Relaxed structures: MnFePd2Ni4

In MnFePd2Ni4, every Pd atom was replaced by Co or Pt. Each began in the structure of MnFePd2Ni4, and the atoms and the lattice relaxed within its symmetry.

MnFeCo2Ni4 (Pmm2), spin-polarized, relaxed in r2SCAN (VASP):
{"group": "Pmm2", "cell": {"a": 3.46, "b": 3.576, "c": 7.192}, "sites": [["Co", "1b", 0, 0.5, 0.2556], ["Co", "1d", 0.5, 0.5, 0.5015], ["Fe", "1a", 0, 0, 0.5029], ["Mn", "1a", 0, 0, 0.9964], ["Ni", "1b", 0, 0.5, 0.7459], ["Ni", "1c", 0.5, 0, 0.2519], ["Ni", "1c", 0.5, 0, 0.7467], ["Ni", "1d", 0.5, 0.5, 0.9992]]}

MnFePt2Ni4 (Pmm2), spin-polarized, relaxed in r2SCAN (VASP):
{"group": "Pmm2", "cell": {"a": 3.644, "b": 3.706, "c": 7.364}, "sites": [["Fe", "1a", 0, 0, 0.4897], ["Mn", "1a", 0, 0, 0.0106], ["Ni", "1b", 0, 0.5, 0.2439], ["Ni", "1b", 0, 0.5, 0.7546], ["Ni", "1c", 0.5, 0, 0.246], ["Ni", "1d", 0.5, 0.5, 0.008], ["Pt", "1c", 0.5, 0, 0.7582], ["Pt", "1d", 0.5, 0.5, 0.4891]]}

MnFeCo2Ni4 (Pmm2), held on the lattice of MnFePd2Ni4, spin-polarized, relaxed in r2SCAN (VASP):
{"group": "Pmm2", "cell": {"a": 3.647, "b": 3.675, "c": 7.332}, "sites": [["Co", "1c", 0.5, 0, 0.744], ["Co", "1d", 0.5, 0.5, 0.4969], ["Fe", "1a", 0, 0, 0.496], ["Mn", "1a", 0, 0, 0.0051], ["Ni", "1b", 0, 0.5, 0.256], ["Ni", "1b", 0, 0.5, 0.7451], ["Ni", "1c", 0.5, 0, 0.2555], ["Ni", "1d", 0.5, 0.5, 0.0013]]}

MnFeCo2Ni4 (Pmm2), held on the lattice of MnFePd2Ni4, spin-polarized, relaxed in PBEsol (VASP):
{"group": "Pmm2", "cell": {"a": 3.619, "b": 3.641, "c": 7.243}, "sites": [["Co", "1c", 0.5, 0, 0.7392], ["Co", "1d", 0.5, 0.5, 0.5016], ["Fe", "1a", 0, 0, 0.5016], ["Mn", "1a", 0, 0, 0.9998], ["Ni", "1b", 0, 0.5, 0.2562], ["Ni", "1b", 0, 0.5, 0.7464], ["Ni", "1c", 0.5, 0, 0.2559], ["Ni", "1d", 0.5, 0.5, 0.9993]]}
